Relaxed structures: Mn3Fe2Co2

Biaxial strain was applied to Mn3Fe2Co2 in the (0001) plane. Positive strain is tensile. The atoms and the rest of the lattice relaxed, so that the only stress is the imposed one.

Mn3Fe2Co2 (R3m), relaxed in HSE06:
{"group": "R3m", "cell": {"a": 2.399, "c": 41.851}, "sites": [["Co", "3a", 0, 0, 0.4284], ["Co", "3a", 0, 0, 0.8572], ["Fe", "3a", 0, 0, 0.2845], ["Fe", "3a", 0, 0, 0.7129], ["Mn", "3a", 0, 0, 0.0013], ["Mn", "3a", 0, 0, 0.1427], ["Mn", "3a", 0, 0, 0.5728]]}

Mn3Fe2Co2 (R3m), -0.5% biaxial strain in the (0001) plane, relaxed in r2SCAN:
{"group": "R3m", "cell": {"a": 2.413, "c": 41.87}, "sites": [["Co", "3a", 0, 0, 0.4287], ["Co", "3a", 0, 0, 0.857], ["Fe", "3a", 0, 0, 0.2852], ["Fe", "3a", 0, 0, 0.7135], ["Mn", "3a", 0, 0, 0.0008], ["Mn", "3a", 0, 0, 0.1426], ["Mn", "3a", 0, 0, 0.5721]]}

Mn3Fe2Co2 (R3m), -0.5% biaxial strain in the (0001) plane, relaxed in PBEsol:
{"group": "R3m", "cell": {"a": 2.408, "c": 41.745}, "sites": [["Co", "3a", 0, 0, 0.4288], ["Co", "3a", 0, 0, 0.857], ["Fe", "3a", 0, 0, 0.2853], ["Fe", "3a", 0, 0, 0.7136], ["Mn", "3a", 0, 0, 0.0008], ["Mn", "3a", 0, 0, 0.1426], ["Mn", "3a", 0, 0, 0.572]]}

Mn3Fe2Co2 (R3m), -0.5% biaxial strain in the (0001) plane, relaxed in HSE06:
{"group": "R3m", "cell": {"a": 2.387, "c": 41.959}, "sites": [["Co", "3a", 0, 0, 0.4284], ["Co", "3a", 0, 0, 0.8572], ["Fe", "3a", 0, 0, 0.2845], ["Fe", "3a", 0, 0, 0.713], ["Mn", "3a", 0, 0, 0.0013], ["Mn", "3a", 0, 0, 0.1427], ["Mn", "3a", 0, 0, 0.5728]]}

Mn3Fe2Co2 (R3m), +0.5% biaxial strain in the (0001) plane, relaxed in r2SCAN:
{"group": "R3m", "cell": {"a": 2.437, "c": 41.682}, "sites": [["Co", "3a", 0, 0, 0.143], ["Co", "3a", 0, 0, 0.5712], ["Fe", "3a", 0, 0, 0.2865], ["Fe", "3a", 0, 0, 0.7149], ["Mn", "3a", 0, 0, 0.4279], ["Mn", "3a", 0, 0, 0.8574], ["Mn", "3a", 0, 0, 0.9991]]}

Mn3Fe2Co2 (R3m), +0.5% biaxial strain in the (0001) plane, relaxed in PBEsol:
{"group": "R3m", "cell": {"a": 2.432, "c": 41.553}, "sites": [["Co", "3a", 0, 0, 0.4289], ["Co", "3a", 0, 0, 0.857], ["Fe", "3a", 0, 0, 0.2852], ["Fe", "3a", 0, 0, 0.7135], ["Mn", "3a", 0, 0, 0.0008], ["Mn", "3a", 0, 0, 0.1426], ["Mn", "3a", 0, 0, 0.572]]}

Mn3Fe2Co2 (R3m), +0.5% biaxial strain in the (0001) plane, relaxed in HSE06:
{"group": "R3m", "cell": {"a": 2.411, "c": 41.746}, "sites": [["Co", "3a", 0, 0, 0.1428], ["Co", "3a", 0, 0, 0.5716], ["Fe", "3a", 0, 0, 0.2871], ["Fe", "3a", 0, 0, 0.7154], ["Mn", "3a", 0, 0, 0.4272], ["Mn", "3a", 0, 0, 0.8573], ["Mn", "3a", 0, 0, 0.9986]]}

Mn3Fe2Co2 (R3m), +1% biaxial strain in the (0001) plane, relaxed in r2SCAN:
{"group": "R3m", "cell": {"a": 2.449, "c": 41.59}, "sites": [["Co", "3a", 0, 0, 0.4288], ["Co", "3a", 0, 0, 0.857], ["Fe", "3a", 0, 0, 0.2851], ["Fe", "3a", 0, 0, 0.7135], ["Mn", "3a", 0, 0, 0.0009], ["Mn", "3a", 0, 0, 0.1426], ["Mn", "3a", 0, 0, 0.5721]]}

Mn3Fe2Co2 (R3m), +1% biaxial strain in the (0001) plane, relaxed in PBEsol:
{"group": "R3m", "cell": {"a": 2.445, "c": 41.456}, "sites": [["Co", "3a", 0, 0, 0.143], ["Co", "3a", 0, 0, 0.5711], ["Fe", "3a", 0, 0, 0.2865], ["Fe", "3a", 0, 0, 0.7148], ["Mn", "3a", 0, 0, 0.4279], ["Mn", "3a", 0, 0, 0.8574], ["Mn", "3a", 0, 0, 0.9992]]}

Mn3Fe2Co2 (R3m), +1% biaxial strain in the (0001) plane, relaxed in HSE06:
{"group": "R3m", "cell": {"a": 2.423, "c": 41.642}, "sites": [["Co", "3a", 0, 0, 0.4285], ["Co", "3a", 0, 0, 0.8573], ["Fe", "3a", 0, 0, 0.2845], ["Fe", "3a", 0, 0, 0.7129], ["Mn", "3a", 0, 0, 0.0014], ["Mn", "3a", 0, 0, 0.1427], ["Mn", "3a", 0, 0, 0.5728]]}

Mn3Fe2Co2 (R3m), +1% biaxial strain in the (0001) plane, other dimensions held, relaxed in r2SCAN:
{"group": "R3m", "cell": {"a": 2.449, "c": 41.773}, "sites": [["Co", "3a", 0, 0, 0.4288], ["Co", "3a", 0, 0, 0.857], ["Fe", "3a", 0, 0, 0.2851], ["Fe", "3a", 0, 0, 0.7134], ["Mn", "3a", 0, 0, 0.0009], ["Mn", "3a", 0, 0, 0.1426], ["Mn", "3a", 0, 0, 0.5722]]}

Mn3Fe2Co2 (R3m), +1% biaxial strain in the (0001) plane, other dimensions held, relaxed in PBEsol:
{"group": "R3m", "cell": {"a": 2.445, "c": 41.644}, "sites": [["Co", "3a", 0, 0, 0.143], ["Co", "3a", 0, 0, 0.5711], ["Fe", "3a", 0, 0, 0.2865], ["Fe", "3a", 0, 0, 0.7148], ["Mn", "3a", 0, 0, 0.4279], ["Mn", "3a", 0, 0, 0.8574], ["Mn", "3a", 0, 0, 0.9992]]}

Mn3Fe2Co2 (R3m), +1% biaxial strain in the (0001) plane, other dimensions held, relaxed in HSE06:
{"group": "R3m", "cell": {"a": 2.423, "c": 41.858}, "sites": [["Co", "3a", 0, 0, 0.4285], ["Co", "3a", 0, 0, 0.8572], ["Fe", "3a", 0, 0, 0.2844], ["Fe", "3a", 0, 0, 0.7128], ["Mn", "3a", 0, 0, 0.0014], ["Mn", "3a", 0, 0, 0.1427], ["Mn", "3a", 0, 0, 0.5728]]}
